Relaxed structures: NaLuS2

One point defect at a time was put into NaLuS2: S vacancy; S interstitial. The perfect cell has 28 atoms. Its lattice was held, and the atoms relaxed.

NaLuS2 (R-3m), relaxed in PW91 (SIESTA):
{"group": "R-3m", "cell": {"a": 3.901, "c": 20.05}, "sites": [["Lu", "3b", 0, 0, 0.5], ["Na", "3a", 0, 0, 0], ["S", "6c", 0, 0, 0.241]]}

A neutral S vacancy in NaLuS2 (R-3m), 28-atom cell, relaxed in PBE (VASP):
{"group": "R3", "cell": {"a": 10.336, "c": 20.022}, "sites": [["Lu", "3a", 0, 0, 0.0708], ["Lu", "9b", 0.0482, 0.8096, 0.7378], ["Lu", "9b", 0.144, 0.4303, 0.0717], ["Na", "3a", 0, 0, 0.5714], ["Na", "9b", 0.0459, 0.8148, 0.2401], ["Na", "9b", 0.143, 0.4283, 0.5713], ["S", "3a", 0, 0, 0.8121], ["S", "9b", 0.0471, 0.809, 0.4789], ["S", "9b", 0.0491, 0.8092, 0.9966], ["S", "9b", 0.1419, 0.4289, 0.8119], ["S", "9b", 0.1425, 0.4266, 0.3301]]}

A neutral S vacancy in NaLuS2 (R-3m), 28-atom cell, relaxed in PW91 (SIESTA):
{"group": "R3", "cell": {"a": 10.32, "c": 20.05}, "sites": [["Lu", "3a", 0, 0, 0.929], ["Lu", "9b", 0.0468, 0.2354, 0.5951], ["Lu", "9b", 0.1431, 0.7152, 0.9288], ["Na", "3a", 0, 0, 0.4286], ["Na", "9b", 0.048, 0.2384, 0.0954], ["Na", "9b", 0.148, 0.7126, 0.4266], ["S", "3a", 0, 0, 0.1881], ["S", "9b", 0.0462, 0.2377, 0.8549], ["S", "9b", 0.0494, 0.2401, 0.3364], ["S", "9b", 0.1422, 0.7138, 0.1879], ["S", "9b", 0.1425, 0.7157, 0.6698]]}

A neutral S interstitial in NaLuS2 (R-3m), 28-atom cell, relaxed in PBE (VASP):
29
Lattice="-5.8597 1.1277 6.6741 -3.9065 -4.5108 -6.6741 1.9532 -5.6385 6.6741" pbc="T T T"
S -3.898 -4.532 -1.86
Na -2.139 -3.571 -0.195
Na -1.976 -10.065 0.092
Na -3.832 -6.773 0.081
Na -5.869 -3.326 0.135
S -0.954 -2.274 1.612
S -1.902 -5.634 1.865
S -3.887 -8.94 1.963
S -5.706 -5.57 1.959
S -7.745 -2.193 1.981
S -3.931 -2.206 1.972
Lu 0.099 -4.327 3.2
Lu -5.804 -7.797 3.443
Lu -1.895 -7.813 3.396
Lu -3.774 -4.465 3.409
Lu -5.843 -1.023 3.459
Lu -2.087 -0.973 3.546
Lu -7.583 -4.378 3.575
S 0.023 -6.619 4.825
S -1.777 -3.353 4.849
S -7.759 -6.695 4.928
S -3.823 -6.711 4.937
S -5.687 -3.304 4.982
S -3.938 0.125 4.984
Na -3.546 -2.556 6.556
Na -1.818 -5.657 6.76
Na -5.762 -5.636 6.78
S -4.744 -1.161 8.295
S -3.777 -4.512 8.583

A neutral S interstitial in NaLuS2 (R-3m), 28-atom cell, relaxed in PW91 (SIESTA):
29
Lattice="-5.8508 1.126 6.6834 -3.9006 -4.504 -6.6834 1.9503 -5.63 6.6834" pbc="T T T"
S -3.896 -4.527 -1.863
Na -2.129 -3.564 -0.208
Na -1.974 -10.05 0.096
Na -3.825 -6.76 0.08
Na -5.861 -3.325 0.136
S -0.972 -2.266 1.614
S -1.9 -5.626 1.87
S -3.883 -8.926 1.972
S -5.695 -5.565 1.966
S -7.734 -2.189 1.989
S -3.929 -2.205 1.979
Lu 0.101 -4.322 3.201
Lu -1.893 -7.8 3.401
Lu -3.767 -4.459 3.415
Lu -5.795 -7.787 3.451
Lu -5.836 -1.021 3.464
Lu -7.576 -4.372 3.582
Lu -2.084 -0.972 3.553
S 0.023 -6.607 4.829
S -7.749 -6.686 4.931
S -3.817 -6.701 4.943
S -1.769 -3.353 4.851
S -5.678 -3.3 4.986
S -3.934 0.122 4.992
Na -3.535 -2.548 6.561
Na -5.753 -5.624 6.79
Na -1.816 -5.649 6.767
S -4.723 -1.153 8.303
S -3.769 -4.506 8.598
